SnHgS2 (Pm)

SnHgS2 was built from SnZnS2 (Pm; itself made from SnO by substitution) by replacing Zn by Hg.

How was it computed?
Structure relaxed by rVV10 in our DFT code.

Computing times, on virtual CPUs of a shared Intel Xeon (Granite Rapids) server
Method | k-points | One run
rVV10 (our DFT code) | 9×10×7 | 4.1 min on 1 CPU
mBJ (VASP) | 9×10×7 | not given
r2SCANh (our DFT code) | 5×6×4 | 2.8 min on 6 CPUs
One run is the wall time to compute the 4-atom cell from scratch, at fixed geometry with those k-points, plus any analysis of its bands, orbitals and charges, which differs between methods.

An atom moved by 0.9 Å as the cell relaxed, so its bonds may not be those that it was built with. The cell's proportions changed by 28% as it relaxed. The relaxed crystal lies within 0.1 Å of the higher symmetry P4/mmm. In a test of crystals so near a higher symmetry, about one in twenty had stopped over 1 meV per atom short of its minimum. The formation energy's elemental references include the S8 molecule. The geometry comes from the rVV10 functional, which tends to make lattice constants too large, by up to about 3%.

Where are the atoms?
data_SnHgS2
_symmetry_space_group_name_H-M 'Pm'
_symmetry_Int_Tables_number 6
_cell_length_a 4.059
_cell_length_b 4.064
_cell_length_c 5.728
_cell_angle_alpha 90
_cell_angle_beta 90
_cell_angle_gamma 90
loop_
_atom_site_label
_atom_site_fract_x
_atom_site_fract_y
_atom_site_fract_z
S1 0.3749 0 0.2555
S2 0.8778 0.5 0.7511
Hg1 0.8732 0.5 0.2469
Sn1 0.3741 0 0.7464

Sn has 6 S at 2.81 to 2.92 Å; Hg has 6 S at 2.84 to 2.89 Å.

What does the calculation predict?
Property | rVV10
Formation energy (eV/atom) | −0.357
Volume per atom (Å³) | 23.62
Highest TO phonon at Γ (cm⁻¹) | 190

It has no band gap in rVV10. Local-orbital LDA in the program SIESTA disagrees on the formation energy, giving −0.612 eV/atom.

What is known of its stability?
At 0 K, rVV10 finds no imaginary vibration at the zone centre.